Si2CSn (P2/m)

This crystal was modelled from Si2GeSn (P2/m; itself made from Sn by substitution) by replacing Ge by C.

r2SCAN: meta-GGA DFT (VASP), gave the structure
PBEsol: plane-wave DFT (GPAW), relaxed for itself
PET-OMat-S: machine-learned potential, relaxed for itself

Computing times, on virtual CPUs of a shared Intel Xeon server
Method | k-points | One run
r2SCAN (VASP) | 6×9×6 | not given
r2SCAN (GPAW) | 6×9×6 | 3.6 min on 8 CPUs
PBEsol (GPAW) | 6×9×6 | 4.5 min on 2 CPUs
MS-B86bl (VASP) | 6×9×6 | not given
HSE06 (VASP) | 6×8×6 | not given
PET-OMat-S | n/a | under 1 s on 1 CPU
One run is the wall time to compute the 8-atom cell from scratch, at fixed geometry with those k-points, plus any analysis of its bands, orbitals and charges, which differs between methods. HSE06 (VASP) takes its exact exchange from every second k-point along each axis.

The cell's proportions changed by 52% as it relaxed. The formation energy's elemental references include diamond-cubic C. The density of states is a broadened average over interpolated bands, and can be 20% or more from the value at the Fermi level itself.

The crystal is monoclinic (P2/m). Its primitive cell in extended XYZ format, in Å:
8
Lattice="-6.436 1.3563 0 0 0 -3.7475 3.3586 -6.8601 0" pbc="T T T"
Si -1.715 -0.754 -1.874
Si -3.059 -0.488 0
Si -0.019 -5.016 0
Si -1.363 -4.75 -1.874
C -4.75 -1.322 0
C 1.673 -4.182 0
Sn 0.736 -1.731 -1.874
Sn -3.814 -3.773 -1.874

Method | Formation energy (eV/atom) | Volume per atom (Å³) | Bulk modulus (GPa) | Density of states within 0.4 eV of E_F (states/eV per atom)
r2SCAN | 0.441 | 18.55 | n/a | 0.06
PBEsol | 0.418 | 18.34 | n/a | 0.10
PET-OMat-S | 0.411 | 18.81 | 76 | n/a

It has no band gap in r2SCAN, and the states at the Fermi level are mainly Sn p, C p and Si p. It has none in HSE06 either.

At 0 K, PET-OMat-S finds no imaginary vibration in a supercell of 32 atoms. In r2SCAN it is unstable against its elements.